FeCuS (P4/nmm)

This crystal was built from FeCuO (Pmmn) by replacing O by S.

How was it computed?
PBEsol: plane-wave DFT (our DFT code), gave the structure
HSE06: hybrid DFT (our DFT code), relaxed for itself
r2SCAN: meta-GGA DFT (our DFT code), relaxed for itself
MS-PBEl: meta-GGA DFT (VASP), relaxed for itself

Computing times, on virtual CPUs of a shared AMD EPYC server
Method | k-points | One run
PBEsol (our DFT code) | 13×13×4 | 24 s on 1 CPU
r2SCAN (our DFT code) | 13×13×4 | 29 s on 1 CPU
MS-PBEl (VASP) | 13×13×4 | not given
MS-B86bl (VASP) | 13×13×4 | not given
HSE06 (our DFT code) | 11×11×3 | 51 s on 4 CPUs
HSE06 (VASP) | 12×12×4 | not given
PBEsol+DMFT (w2dynamics) | 18×18×4 | not given
One run is the wall time to compute the 6-atom cell from scratch, at fixed geometry with those k-points, plus any analysis of its bands, orbitals and charges, which differs between methods. HSE06 (VASP) takes its exact exchange from every second k-point along each axis. DMFT's k-points and times are for primitive cells, which can have fewer atoms, and one run covers its bands and all the iterations of its loop.

The cell's proportions changed by 27% as it relaxed. The properties listed below are for a state with no moment on Fe. The formation energy's elemental references include the S8 molecule. HSE06 tends to make a metal's bands too wide and its moments too large, so a GGA is often nearer to measurement. MS-PBEl is a meta-GGA “made simple”, meant for molecules on metals. The density of states is a broadened average over interpolated bands, and can be 20% or more from the value at the Fermi level itself.

Where are the atoms?
Tetragonal, P4/nmm (No. 129, origin choice 1), with a = 2.697 Å, c = 10.388 Å
S 2c (0, 1/2, 0.3486)
Fe 2c (1/2, 0, 0.2428)
Cu 2c (0, 1/2, 0.0739)

What does the calculation predict?
Formation energy (eV/atom): PBEsol gives −0.185, HSE06 gives 0.444, r2SCAN gives 0.095, MS-PBEl gives 0.073
Volume per atom (Å³): PBEsol gives 12.59, HSE06 gives 13.14, r2SCAN gives 12.99, MS-PBEl gives 13.45
Bulk modulus (GPa): PBEsol gives 73, HSE06 gives 50, r2SCAN gives 67
Density of states at E_F (states/eV per atom): PBEsol gives 0.41, HSE06 gives 0.27, r2SCAN gives 0.41, MS-PBEl gives 0.44
Shear modulus (GPa): PBEsol gives 33, HSE06 gives 30, r2SCAN gives 30
Highest phonon at Γ (cm⁻¹): PBEsol gives 419, HSE06 gives 449, r2SCAN gives 407

It has no band gap in PBEsol, and the states at the Fermi level are mainly Fe d. It has none in HSE06 either. LDA+U in the program GPAW has no result, as it didn't converge within the allowed steps. Dynamical mean-field theory (PBEsol+DMFT in w2dynamics; U = 7.2 eV and J = 0.82 eV on Fe d; a static U of 3 eV on S p) describes the paramagnet at 600 K. Such results depend on U and J, and some true Mott insulators stay metals. The paramagnet is a Fermi liquid. It has a mass enhancement of 1.4 and no large unscreened d moment.

What is known of its stability?
At 0 K, PBEsol finds no imaginary vibration at the zone centre.